CdHgAs4 (P2221)

This crystal was built from CdAs2 (I4122) by making a 2 + 2 superlattice of Cd and Hg (001) planes.

Method
Structure relaxed by r2SCAN in the program VASP. Relaxed separately: PBEsol (VASP) and the machine-learned potential PET-OMAD-S.

Computing times, on virtual CPUs of a shared Intel Xeon server
Method | k-points | One run
r2SCAN (VASP) | 6×4×4 | not given
r2SCAN (GPAW) | 6×4×4 | 13 min on 8 CPUs
PBEsol (VASP) | 6×4×4 | not given
LAK (VASP) | 6×4×4 | not given
HSE03 (VASP) | 4×2×2 | not given
PET-OMAD-S | n/a | under 1 s on 1 CPU
One run is the wall time to compute the 12-atom cell from scratch, at fixed geometry with those k-points, plus any analysis of its bands, orbitals and charges, which differs between methods.

A machine-learned potential finds that this structure, once disturbed, distorts and gains at least 7 meV per atom. The density of states is a broadened average over interpolated bands, and can be 20% or more from the value at the Fermi level itself.

Structure
The crystal is orthorhombic (P2221). Its primitive cell in POSCAR format:
CdHgAs4
1.0
0 0 -4.7537
0 -8.0509 0
-8.0805 0 0
As Hg Cd
8 2 2
Direct
0.8753 0.2486 0.4364
0.3747 0.7514 0.9364
0.625 0.9391 0.75
0.125 0.4361 0.25
0.8753 0.7514 0.5636
0.3747 0.2486 0.0636
0.625 0.0609 0.25
0.125 0.5639 0.75
0.7478 0.5 0
0.5022 0.5 0.5
0.2531 0 0.5
0.9969 0 0

Stability
At 0 K, PET-OMAD-S finds a vibration that is very soft or unstable.

Properties
Property | r2SCAN | PBEsol | PET-OMAD-S
Formation energy (eV/atom) | −0.059 | 0.015 | 0.011
Volume per atom (Å³) | 25.77 | 24.97 | 25.06
Density of states within 0.4 eV of E_F (states/eV per atom) | 0.11 | 0.15 | n/a

It has no band gap in r2SCAN. With 8×5×5 k-points in place of 6×4×4, r2SCAN gives a density of states within 0.4 eV of E_F of 0.09 states/eV per atom.